Computed properties of Zn4SiGe3O12 (P-1)

Zn4SiGe3O12 was modelled from ZnGeO3 (Pnma) by replacing 25% of the Ge by Si in an ordered pattern.

Method
PBEsol: plane-wave DFT (VASP), gave the structure
G0W0@r2SCAN: many-body GW (VASP), at the PBEsol geometry

Computing times, on virtual CPUs of a shared Intel Xeon server
Method | k-points | One run
PBEsol (VASP) | 4×3×4 | 5 min on 1 CPU
r2SCAN (VASP) | 4×3×4 | 3.8 min on 8 CPUs
Hartree-Fock (VASP) | 2×2×2 | 5.5 min on 12 CPUs
HSE06 (VASP) | 2×2×2 | 4.3 min on 12 CPUs
G0W0@r2SCAN (VASP) | 3×2×3 | 31 min on 16 CPUs
evGW@r2SCAN (VASP) | 2×2×2 | 24 min on 16 CPUs
One run is the wall time to compute the 20-atom cell from scratch, at fixed geometry with those k-points, plus any analysis of its bands, orbitals and charges, which differs between methods.

The G0W0@r2SCAN gap is rough, as its basis and k-mesh aren't fully converged.

Structure
The crystal is triclinic (P-1). Its primitive cell in POSCAR format:
Zn4SiGe3O12
1.0
5.0415 0.033 -0.0103
0.0479 7.268 -0.0047
-0.0102 -0.0032 4.9634
O Zn Si Ge
12 4 1 3
Direct
0.4428 0.2487 0.6136
0.5572 0.7513 0.3864
0.0535 0.7597 0.1112
0.9465 0.2403 0.8888
0.1871 0.5622 0.6829
0.8129 0.4378 0.3171
0.313 0.44 0.1813
0.687 0.56 0.8187
0.7066 0.9407 0.8169
0.2934 0.0593 0.1831
0.8077 0.0581 0.299
0.1923 0.9419 0.701
0.0371 0.2436 0.4957
0.9629 0.7564 0.5043
0.4584 0.756 0.9923
0.5416 0.244 0.0077
0 0 0
0.5 0 0.5
0.5 0.5 0.5
0 0.5 0

Properties
Property | Method and value
Band gap (eV) | PBEsol gives 2.26, G0W0@r2SCAN gives 4.62
Formation energy (eV/atom) | PBEsol gives −1.740
Volume per atom (Å³) | PBEsol gives 9.09
Mean static permittivity | PBEsol gives 40.5

In PBEsol the gap is direct; the valence edge is mainly O p; the conduction edge is mainly O s and Ge s. evGW@r2SCAN tends to overestimate gaps. The self-consistent evGW@r2SCAN in the program VASP gives a band gap of 5.30 eV. Hartree-Fock typically makes a semiconductor's gap 5.9 eV too wide. Hartree-Fock in the program VASP disagrees on the band gap, giving 13.85 eV.

Stability
At 0 K, PBEsol finds no imaginary vibration at the zone centre. Its PBEsol energy of mixing from ZnGeO3 and ZnSiO3 in the Pnma structure is +5 meV/atom.